HgTl2PbCl4 (C2/m)

This crystal was derived from HgIn2PbCl4 (C2/m) by replacing In by Tl.

Method
Structure relaxed by r2SCAN in our DFT code. Also run on that structure: r2SCAN+SOC (our DFT code). Relaxed separately: the hybrid HSE06 (our DFT code) and PBEsol (our DFT code).

Computing times, on virtual CPUs of a shared AMD EPYC server
Method | k-points | One run
r2SCAN (our DFT code) | 10×10×5 | 1.8 min on 2 CPUs
r2SCAN (VASP) | 10×10×5 | not given
PBEsol (our DFT code) | 10×10×5 | 2.1 min on 1 CPU
r2SCAN+SOC (our DFT code) | 10×10×5 | 2.5 min on 6 CPUs
PBE0+SOC (our DFT code) | 5×5×2 | 2.9 min on 8 CPUs
HSE06 (our DFT code) | 10×10×5 | 65 s on 16 CPUs
HSE06 (VASP) | 6×6×3 | not given
One run is the wall time to compute the 8-atom cell from scratch, at fixed geometry with those k-points, plus any analysis of its bands, orbitals and charges, which differs between methods. Semilocal runs correct the energies, forces and stresses of PBE0+SOC (our DFT code) for a coarse k-mesh, and a single run's time leaves them out.

Structure
The crystal is monoclinic, C2/m (No. 12), with a = 13.545 Å, b = 4.372 Å, c = 9.006 Å, β = 111.0°. Its sites are Cl 4i (0.1501, 0, 0.322), 4i (0.3765, 0, 0.063); Tl 4i (0.1985, 0, 0.704); Hg 2d (0, 1/2, 1/2); Pb 2a (0, 0, 0). Pb has 6 Cl at 2.88 to 2.93 Å.

Properties
Property | Method and value
Band gap (eV) | r2SCAN gives 2.24, HSE06 gives 2.86, PBEsol gives 1.62, r2SCAN+SOC gives 2.05
Formation energy (eV/atom) | r2SCAN gives −1.094, HSE06 gives −0.986, PBEsol gives −0.905
Volume per atom (Å³) | r2SCAN gives 31.11, HSE06 gives 33.33, PBEsol gives 29.47
Bulk modulus (GPa) | PBEsol gives 19
Harmonic-mean electron mass (m_e) | r2SCAN gives 0.393, HSE06 gives 0.408, PBEsol gives 0.351
Harmonic-mean hole mass (m_e) | r2SCAN gives 0.56, HSE06 gives 0.60, PBEsol gives 0.49
Shear modulus (GPa) | PBEsol gives 7
Debye temperature from elasticity (K) | PBEsol gives 113
Highest TO phonon at Γ (cm⁻¹) | PBEsol gives 196

In r2SCAN the gap is indirect; the valence edge is mainly Hg s, Cl p and Tl s.

Stability
At 0 K, PBEsol finds no imaginary vibration at the zone centre.